Relaxed structures: K2PdCl4

In strained K2PdCl4, one K atom in 8 was replaced by Sr or Ba. All runs used one cell of 28 atoms, in which the atoms and the lattice normal to the strained plane relaxed.

K2PdCl4 (P4/mmm), under +0.75% of biaxial strain in the (001) plane, relaxed in PBEsol (VASP):
{"group": "P4/mmm", "cell": {"a": 7.037, "c": 4.075}, "sites": [["Cl", "4j", 0.2305, 0.2305, 0], ["K", "2e", 0, 0.5, 0.5], ["Pd", "1a", 0, 0, 0]]}

Sr substituting for K in K2PdCl4 (P4/mmm), under +0.75% of biaxial strain in the (001) plane, 1 in 8, spin-polarized, relaxed in PBEsol (VASP):
{"group": "Fmmm", "cell": {"a": 14.074, "b": 14.074, "c": 16.027}, "sites": [["Cl", "32p", 0.115, 0.1243, 0.1163], ["Cl", "32p", 0.116, 0.1393, 0.3746], ["K", "4b", 0, 0, 0.5], ["K", "8e", 0.25, 0.25, 0], ["K", "8f", 0.25, 0.25, 0.25], ["K", "8i", 0, 0, 0.2547], ["Pd", "16m", 0, 0.2435, 0.1197], ["Sr", "4a", 0, 0, 0]]}

Ba substituting for K in K2PdCl4 (P4/mmm), under +0.75% of biaxial strain in the (001) plane, 1 in 8, spin-polarized, relaxed in PBEsol (VASP):
{"group": "Fmmm", "cell": {"a": 14.074, "b": 14.074, "c": 16.207}, "sites": [["Ba", "4a", 0, 0, 0], ["Cl", "32p", 0.1164, 0.1374, 0.3753], ["Cl", "32p", 0.1165, 0.128, 0.1216], ["K", "4b", 0, 0, 0.5], ["K", "8e", 0.25, 0.25, 0], ["K", "8f", 0.25, 0.25, 0.25], ["K", "8i", 0, 0, 0.2564], ["Pd", "16m", 0, 0.2458, 0.1222]]}
